Relaxed structures: ZrNiBi

Sheets with different numbers of (010) layers were taken from layered ZrNiBi, stacked as in the bulk. Indices refer to the conventional cell of the ordered crystal (Cmcm). Each sheet stands free in vacuum, and its atoms and in-plane lattice relaxed.

ZrNiBi (Cmcm), relaxed in r2SCAN+D3(BJ):
{"group": "Cmcm", "cell": {"a": 3.277, "b": 19.907, "c": 4.008}, "sites": [["Bi", "4c", 0, 0.3288, 0.75], ["Ni", "4c", 0, 0.4651, 0.75], ["Zr", "4c", 0, 0.0715, 0.75]]}

ZrNiBi (Cmcm), relaxed in rVV10:
{"group": "Cmcm", "cell": {"a": 3.336, "b": 20.233, "c": 4.056}, "sites": [["Bi", "4c", 0, 0.3275, 0.75], ["Ni", "4c", 0, 0.4647, 0.75], ["Zr", "4c", 0, 0.0711, 0.75]]}

ZrNiBi (Cmcm), relaxed in r2SCAN+rVV10:
{"group": "Cmcm", "cell": {"a": 3.283, "b": 19.991, "c": 4.016}, "sites": [["Bi", "4c", 0, 0.3294, 0.75], ["Ni", "4c", 0, 0.4652, 0.75], ["Zr", "4c", 0, 0.0711, 0.75]]}

A sheet of ZrNiBi (Cmcm), 1 layer, relaxed in r2SCAN+D3(BJ):
6
Lattice="4.0844 0 0 0 3.2317 0 0 0 19.9724" pbc="T T F"
Bi 1.021 1.616 6.594
Zr 3.063 0 8.562
Ni 1.021 1.616 9.305
Ni 3.063 1.616 10.668
Zr 1.021 0 11.41
Bi 3.063 1.616 13.378

A sheet of ZrNiBi (Cmcm), 1 layer, relaxed in rVV10:
6
Lattice="4.0507 0 0 0 3.3358 0 0 0 19.9724" pbc="T T F"
Bi 1.013 1.668 6.507
Zr 3.038 0 8.545
Ni 1.013 1.668 9.27
Ni 3.038 1.668 10.702
Zr 1.013 0 11.428
Bi 3.038 1.668 13.465

A sheet of ZrNiBi (Cmcm), 1 layer, relaxed in r2SCAN+rVV10:
6
Lattice="4.0885 0 0 0 3.2338 0 0 0 19.9724" pbc="T T F"
Bi 1.022 1.617 6.597
Zr 3.066 0 8.563
Ni 1.022 1.617 9.306
Ni 3.066 1.617 10.666
Zr 1.022 0 11.409
Bi 3.066 1.617 13.375

A sheet of ZrNiBi (Cmcm), 2 layers, relaxed in r2SCAN+D3(BJ):
12
Lattice="4.0533 0 0 0 3.2477 0 0 0 30.0617" pbc="T T F"
Bi 1.013 1.624 6.694
Zr 3.04 0 8.672
Ni 1.013 1.624 9.405
Ni 3.04 1.624 10.78
Zr 1.013 0 11.524
Bi 3.04 1.624 13.494
Bi 1.013 0 16.568
Zr 3.04 1.624 18.537
Ni 1.013 0 19.282
Ni 3.04 0 20.657
Zr 1.013 1.624 21.39
Bi 3.04 0 23.368

A sheet of ZrNiBi (Cmcm), 2 layers, relaxed in rVV10:
12
Lattice="4.0568 0 0 0 3.3327 0 0 0 30.0617" pbc="T T F"
Bi 1.014 1.666 6.515
Zr 3.043 0 8.559
Ni 1.014 1.666 9.278
Ni 3.043 1.666 10.711
Zr 1.014 0 11.438
Bi 3.043 1.666 13.487
Bi 1.014 0 16.575
Zr 3.043 1.666 18.624
Ni 1.014 0 19.351
Ni 3.043 0 20.783
Zr 1.014 1.666 21.502
Bi 3.043 0 23.547

A sheet of ZrNiBi (Cmcm), 2 layers, relaxed in r2SCAN+rVV10:
12
Lattice="4.0592 0 0 0 3.252 0 0 0 30.0617" pbc="T T F"
Bi 1.015 1.626 6.678
Zr 3.044 0 8.654
Ni 1.015 1.626 9.386
Ni 3.044 1.626 10.759
Zr 1.015 0 11.502
Bi 3.044 1.626 13.477
Bi 1.015 0 16.584
Zr 3.044 1.626 18.56
Ni 1.015 0 19.302
Ni 3.044 0 20.675
Zr 1.015 1.626 21.408
Bi 3.044 0 23.384
